Re2S3Te (Imm2)

This crystal was built from W2S3Te (Imm2; itself made from WS2 by substitution) by replacing W by Re.

Structure relaxed by PBE+D3(BJ) in the program VASP.

Computing times, on virtual CPUs of a shared server
Method | k-points | One run
PBE+D3(BJ) (VASP) | 9×9×9 | 3.5 min on 6 CPUs
One run is the wall time to compute the 12-atom cell from scratch, at fixed geometry with those k-points, plus any analysis of its bands, orbitals and charges, which differs between methods.

A machine-learned potential finds that this structure, once disturbed, distorts and gains at least 35 meV per atom. The density of states is a broadened average over interpolated bands, and can be 20% or more from the value at the Fermi level itself. The formation energy's elemental references include the S8 molecule.

The crystal is orthorhombic (Imm2). Its primitive cell in POSCAR format:
Re2S3Te
1.0
0 -3.122 0
-5.5273 0 0
-2.7637 1.561 -12.8774
S Te Re
6 2 4
Direct
0.8093 0.5137 0.6186
0.5665 0.1218 0.133
0.4335 0.2548 0.867
0.0544 0.6132 0.1087
0.1907 0.1323 0.3814
0.9456 0.7219 0.8913
0.6694 0.6523 0.3388
0.3306 0.9912 0.6612
0 0.308 0
0.2517 0.3987 0.5033
0.5 0.89 0
0.7483 0.9021 0.4967

Formation energy (eV/atom): PBE+D3(BJ) gives −0.279
Volume per atom (Å³): PBE+D3(BJ) gives 18.52
Density of states within 0.4 eV of E_F (states/eV per atom): PBE+D3(BJ) gives 0.50

It has no band gap in PBE+D3(BJ), and the states at the Fermi level are mainly Re d.